Computed properties of WNbSi2 (P4mm)

This crystal was built from WMoSi2 (P4mm) by replacing Mo by Nb.

We optimised the atoms and lattice with plane-wave r2SCAN in our DFT code, keeping the symmetry. For comparison we relaxed it with the hybrid HSE06 (our DFT code).

Computing times, on virtual CPUs of a shared Intel Xeon server
Method | k-points | One run
r2SCAN (our DFT code) | 12×12×7 | 70 s on 1 CPU
MS-B86bl (VASP) | 12×12×7 | not given
LAK (VASP) | 12×12×7 | not given
HSE06 (our DFT code) | 10×10×6 | 1.8 min on 2 CPUs
PBEsol+DMFT (w2dynamics) | 18×18×10 | not given
One run is the wall time to compute the 4-atom cell from scratch, at fixed geometry with those k-points, plus any analysis of its bands, orbitals and charges, which differs between methods. DMFT's k-points and times are for primitive cells, which can have fewer atoms, and one run covers its bands and all the iterations of its loop.

The plasma energy is the unscreened one, from the bands' slopes on the Fermi surface, which was sampled on a fine grid of its own, and not on the k-mesh. It is not the plasmon's energy, which is shifted by transitions between bands. Among metals that have been measured, Drude fits to optical data mostly come within 10% of such values for simple and noble metals. They are up to about 40% lower for transition metals and their compounds, and lower still for strongly correlated ones. The mean over directions is a root mean square, and can be far from the value in any one direction: here the values in the basal plane and along c differ by a factor of up to 2.1. Spin-orbit coupling can matter with W: in tests on metals with 5d elements, it lowered the plasma energy by 5% typically and 17% at most. The resistivity is only the part that phonons cause in a perfect, ordered crystal, by the Boltzmann equation with harmonic phonons and no thermal expansion. In tests, half of 74 compounds measured 1.1 to 2 times r2SCAN's value, or 1.2 to 2.1 times PBEsol's, in part from their defects. A quarter measured more, carbides often several times as much, and a few about a third less than was computed. Spin-orbit coupling is left out, and can matter with W: in tests with Ta, W, Re, Ir and Pt, leaving it out put the resistivity 4 to 36% low. The mean over directions is the inverse of the mean conductivity, and is near a polycrystal's value. HSE06 tends to make a metal's bands too wide and its moments too large, so a GGA is often nearer to measurement.

The crystal is tetragonal (P4mm). Its primitive cell in POSCAR format:
WNbSi2
1.0
3.2622 0 0
0 3.2622 0
0 0 5.5459
Si Nb W
2 1 1
Direct
0 0 0.5305
0.5 0.5 0.7785
0.5 0.5 0.2875
0 0 0.999

Property | Method and value
Formation energy (eV/atom) | r2SCAN gives −0.292, HSE06 gives −0.346
Volume per atom (Å³) | r2SCAN gives 14.76, HSE06 gives 14.64
Resistivity from phonons at 300 K (mean over directions), in μΩ cm | r2SCAN gives 25.2
Drude plasma energy (mean over directions), in eV | r2SCAN gives 4.08

It has no band gap in r2SCAN, and the states at the Fermi level are mainly Nb d and W d. It has none in HSE06 either. Dynamical mean-field theory (PBEsol+DMFT in w2dynamics; U = 3 eV and J = 0.48 eV on Nb d) describes the paramagnet at 600 K. Such results depend on U and J. The paramagnet is a Fermi liquid. It has a mass enhancement of 1.0 and no large unscreened d moment.

At 0 K, r2SCAN finds no imaginary vibration in a supercell of 128 atoms.